MnFeF4 (Cmmm)

MnFeF4 was built from MnNiF4 (Cmmm; itself made from MnF2 by substitution) by replacing Ni by Fe.

The geometry is from PBEsol (VASP, 520 eV cutoff) under symmetry constraints. Values from the machine-learned potential MACE-MPA-0 follow a separate relaxation.

Computing times, on virtual CPUs of a shared server
Method | k-points | One run
PBEsol (VASP) | 8×8×12 | 3.6 min on 2 CPUs
MACE-MPA-0 | n/a | under 1 s on 1 CPU
One run is the wall time to compute the 6-atom cell from scratch, at fixed geometry with those k-points, plus any analysis of its bands, orbitals and charges, which differs between methods.

PBEsol often misses the gap of magnetic compounds like this one. The formation energy's elemental references include antiferromagnetic fcc Mn. Bulk MnFeF4 was computed with one antiparallel order, which can lower its symmetry. At its relaxed geometry under PBEsol, the parallel order ends about 80 meV per magnetic atom higher, and no other order was tried.

Property | Method and value
Formation energy (eV/atom) | PBEsol gives −2.058
Spin moment per atom (μB) | PBEsol gives 0.17
Volume per atom (Å³) | PBEsol gives 12.35, MACE-MPA-0 gives 13.53
Bulk modulus (GPa) | MACE-MPA-0 gives 82

It has no band gap in PBEsol.

At 0 K, MACE-MPA-0 finds no imaginary vibration in a supercell of 48 atoms.

data_MnFeF4
_symmetry_space_group_name_H-M 'Cmmm'
_symmetry_Int_Tables_number 65
_cell_length_a 6.739
_cell_length_b 6.772
_cell_length_c 3.248
_cell_angle_alpha 90
_cell_angle_beta 90
_cell_angle_gamma 90
loop_
_atom_site_label
_atom_site_fract_x
_atom_site_fract_y
_atom_site_fract_z
F1 0 0.304 0
F2 0.202 0 0.5
Mn1 0 0 0
Fe1 0 0.5 0.5

Mn has 6 F at 2.06 to 2.12 Å; Fe has 6 F at 2.01 to 2.10 Å.